Relaxed structures: TaW7

In TaW7, every W atom was replaced by Nb or Mo. Each began in the structure of TaW7, and the atoms and the lattice relaxed within its symmetry.

TaNb7 (P4/mmm), relaxed in PBEsol:
{"group": "P4/mmm", "cell": {"a": 4.619, "c": 6.574}, "sites": [["Nb", "1b", 0, 0, 0.5], ["Nb", "1c", 0.5, 0.5, 0], ["Nb", "1d", 0.5, 0.5, 0.5], ["Nb", "4i", 0, 0.5, 0.2507], ["Ta", "1a", 0, 0, 0]]}

TaNb7 (P4/mmm), relaxed in HSE06:
{"group": "P4/mmm", "cell": {"a": 4.653, "c": 6.612}, "sites": [["Nb", "1b", 0, 0, 0.5], ["Nb", "1c", 0.5, 0.5, 0], ["Nb", "1d", 0.5, 0.5, 0.5], ["Nb", "4i", 0, 0.5, 0.2516], ["Ta", "1a", 0, 0, 0]]}

TaNb7 (P4/mmm), held on the lattice of TaW7, relaxed in r2SCAN:
{"group": "P4/mmm", "cell": {"a": 4.496, "c": 6.375}, "sites": [["Nb", "1b", 0, 0, 0.5], ["Nb", "1c", 0.5, 0.5, 0], ["Nb", "1d", 0.5, 0.5, 0.5], ["Nb", "4i", 0, 0.5, 0.251], ["Ta", "1a", 0, 0, 0]]}

TaNb7 (P4/mmm), held on the lattice of TaW7, relaxed in PBEsol:
{"group": "P4/mmm", "cell": {"a": 4.473, "c": 6.349}, "sites": [["Nb", "1b", 0, 0, 0.5], ["Nb", "1c", 0.5, 0.5, 0], ["Nb", "1d", 0.5, 0.5, 0.5], ["Nb", "4i", 0, 0.5, 0.2509], ["Ta", "1a", 0, 0, 0]]}

TaNb7 (P4/mmm), held on the lattice of TaW7, relaxed in HSE06:
{"group": "P4/mmm", "cell": {"a": 4.495, "c": 6.35}, "sites": [["Nb", "1b", 0, 0, 0.5], ["Nb", "1c", 0.5, 0.5, 0], ["Nb", "1d", 0.5, 0.5, 0.5], ["Nb", "4i", 0, 0.5, 0.2514], ["Ta", "1a", 0, 0, 0]]}
